Relaxed structures: SiO2

In SiO2, every Si atom was replaced by C, Ge or Sn. Each began in the structure of SiO2, and the atoms and the lattice relaxed within its symmetry.

SiO2 (P6422), unstable to distortion according to a learned potential, relaxed in PBEsol (GPAW):
{"group": "P6_422", "cell": {"a": 5.107, "c": 5.588}, "sites": [["O", "6j", 0.2071, 0.4141, 0.5], ["Si", "3c", 0, 0.5, "1/3"]]}

CO2 (P6422), unstable to distortion according to a learned potential, relaxed in PBEsol (GPAW):
{"group": "P6_422", "cell": {"a": 4.253, "c": 4.634}, "sites": [["C", "3c", 0, 0.5, "1/3"], ["O", "6j", 0.1895, 0.3789, 0.5]]}

SnO2 (P6422), unstable to distortion according to a learned potential, relaxed in PBEsol (GPAW):
{"group": "P6_422", "cell": {"a": 5.968, "c": 6.567}, "sites": [["O", "6j", 0.1974, 0.3948, 0.5], ["Sn", "3c", 0, 0.5, "1/3"]]}
